Computed properties of SrAgZnAl2 (Imm2)

The starting structure is a calculated one from the Alexandria database (agm005004206).

Method
The geometry is from PBEsol (420 eV cutoff) under symmetry constraints. Values from the machine-learned potential PET-MAD-S 1.6 follow a separate relaxation.

Computing times, on virtual CPUs of a shared AMD EPYC server
Method | k-points | One run
PBEsol | 9×9×9 | 50 s on 1 CPU
r2SCAN | 9×9×9 | 69 s on 1 CPU
HSE06 | 7×7×7 | 68 s on 4 CPUs
HSE12s+SOC | 7×7×7 | 4.2 min on 12 CPUs
PET-MAD-S 1.6 | n/a | under 1 s on 1 CPU
One run is the wall time to compute the 5-atom cell from scratch, at fixed geometry with those k-points, plus any analysis of its bands, orbitals and charges, which differs between methods.

The plasma energy is the unscreened one, from the bands' slopes on the Fermi surface, which was sampled on a fine grid of its own, and not on the k-mesh. It is not the plasmon's energy, which is shifted by transitions between bands. Among metals that have been measured, Drude fits to optical data mostly come within 10% of such values for simple and noble metals. They are up to about 40% lower for transition metals and their compounds, and lower still for strongly correlated ones. The mean over directions is a root mean square. The resistivity is only the part that phonons cause in a perfect, ordered crystal, by the Boltzmann equation with harmonic phonons and no thermal expansion. In tests, half of 74 compounds measured 1.1 to 2 times r2SCAN's value, or 1.2 to 2.1 times PBEsol's, in part from their defects. A quarter measured more, carbides often several times as much, and a few about a third less than was computed. The mean over directions is the inverse of the mean conductivity, and is near a polycrystal's value.

Structure
data_SrAgZnAl2
_symmetry_space_group_name_H-M 'Imm2'
_symmetry_Int_Tables_number 44
_cell_length_a 4.357
_cell_length_b 4.37
_cell_length_c 10.999
_cell_angle_alpha 90
_cell_angle_beta 90
_cell_angle_gamma 90
loop_
_atom_site_label
_atom_site_fract_x
_atom_site_fract_y
_atom_site_fract_z
Al1 0 0 0.3804
Al2 0 0.5 0.2426
Zn1 0 0 0.6125
Sr1 0 0 0.9996
Ag1 0.5 0 0.2501

Stability
At 0 K, PBEsol finds no imaginary vibration in a supercell of 135 atoms.

Properties
Property | PBEsol | PET-MAD-S 1.6
Formation energy (eV/atom) | −0.240 | −0.266
Volume per atom (Å³) | 20.94 | 21.37
Resistivity from phonons at 300 K (mean over directions), in μΩ cm | 18.8 | n/a
Drude plasma energy (mean over directions), in eV | 5.70 | n/a

It has no band gap in PBEsol. It has none in HSE06 or HSE12s+SOC either.